Mo3WSe12 (R-3)

Mo3WSe12 was modelled from WO3 (Im-3) by replacing O by Se, then replacing 75% of the W by Mo in an ordered pattern.

Method
r2SCAN: meta-GGA DFT (our DFT code), gave the structure
HSE06: hybrid DFT (our DFT code), relaxed for itself
PBEsol: plane-wave DFT (our DFT code), relaxed for itself
PET-OMAD-S: machine-learned potential, relaxed for itself

Computing times, on virtual CPUs of a shared Intel Xeon server
Method | k-points | One run
r2SCAN (our DFT code) | 4×4×4 | 2.5 min on 2 CPUs
PBEsol (our DFT code) | 4×4×4 | 2.7 min on 1 CPU
HSE06 (our DFT code) | 2×2×2 | 2 min on 2 CPUs
PET-OMAD-S | n/a | 1 s on 1 CPU
One run is the wall time to compute the 16-atom cell from scratch, at fixed geometry with those k-points, plus any analysis of its bands, orbitals and charges, which differs between methods. Semilocal runs correct the energies, forces and stresses of HSE06 (our DFT code) for a coarse k-mesh, and a single run's time leaves them out.

Structure
{"space_group": "R-3 (No. 148, hexagonal axes)", "abc_angstrom": [12.592, 12.592, 7.704], "angles": [90, 90, 120], "sites": [["Se", "18f", 0.058, 0.2695, 0.1163], ["Se", "18f", 0.1599, 0.1677, 0.3214], ["Mo", "9d", 0, 0.5, 0.5], ["W", "3b", 0, 0, 0.5]]}

Mo has 6 Se at 2.48 to 2.49 Å; W has 6 Se at 2.48 Å.

Properties
Property | r2SCAN | HSE06 | PBEsol | PET-OMAD-S
Formation energy (eV/atom) | −0.286 | −0.211 | −0.288 | −0.234
Volume per atom (Å³) | 22.04 | 21.37 | 21.35 | 21.40
Bulk modulus (GPa) | n/a | n/a | 94 | 75
Shear modulus (GPa) | n/a | n/a | 64 | 48
Debye temperature from elasticity (K) | n/a | n/a | 361 | 313

It has no band gap in r2SCAN. It has none in HSE06 either. GAM in the program VASP disagrees on the formation energy, giving 0.188 eV/atom.

Stability
At 0 K, r2SCAN finds no imaginary vibration at the zone centre.